LaLu3Cr4C2Si4 (Amm2)

LaLu3Cr4C2Si4 was modelled from La2Cr2CSi2 (I4/mmm) by replacing 75% of the La by Lu in an ordered pattern.

Method
We optimised the atoms and lattice with plane-wave r2SCAN in our DFT code, keeping the symmetry. For comparison we relaxed it with the hybrid HSE06 (our DFT code) and PBEsol (our DFT code).

Computing times, on virtual CPUs of a shared AMD EPYC server
Method | k-points | One run
r2SCAN (our DFT code) | 6×6×6 | 3.2 min on 1 CPU
r2SCAN (VASP) | 6×6×6 | not given
PBEsol (our DFT code) | 6×6×6 | 2 min on 1 CPU
OFR2 (VASP) | 6×6×6 | not given
r2SCAN+rVV10 (our DFT code) | 6×6×6 | 58 s on 2 CPUs
HSE06 (our DFT code) | 6×6×6 | 76 s on 12 CPUs
One run is the wall time to compute the 14-atom cell from scratch, at fixed geometry with those k-points, plus any analysis of its bands, orbitals and charges, which differs between methods.

The properties listed below are for a state with no moment on Cr. The formation energy's elemental references include diamond-cubic C. HSE06 tends to make a metal's bands too wide and its moments too large, so a GGA is often nearer to measurement. The density of states is a broadened average over interpolated bands, and can be 20% or more from the value at the Fermi level itself.

Structure
The crystal is orthorhombic, Amm2 (No. 38), with a = 5.568 Å, b = 5.572 Å, c = 14.503 Å. Its sites are C 2a (0, 0, 0.0013), 2b (1/2, 0, 0.5006); Si 2a (0, 0, 0.3955), 2b (1/2, 0, 0.8957), 2b (1/2, 0, 0.1119), 2a (0, 0, 0.6060); Cr 8f (0.251, 0.249, 0.0008); Lu 2a (0, 0, 0.1617), 2b (1/2, 0, 0.6618), 2b (1/2, 0, 0.3385); La 2a (0, 0, 0.8239).

Stability
At 0 K, the machine-learned potential PET-OMat-S finds no imaginary vibration in a supercell of 56 atoms. Its r2SCAN energy of mixing from La2Cr2CSi2 and Lu2Cr2CSi2 in the I4/mmm structure is +35 meV/atom.

Properties
Method | Formation energy (eV/atom) | Volume per atom (Å³) | Density of states within 0.4 eV of E_F (states/eV per atom)
r2SCAN | −0.435 | 16.07 | 0.69
HSE06 | −0.232 | 16.08 | 0.37
PBEsol | −0.524 | 15.61 | 0.82

It has no band gap in r2SCAN. It has none in HSE06 either.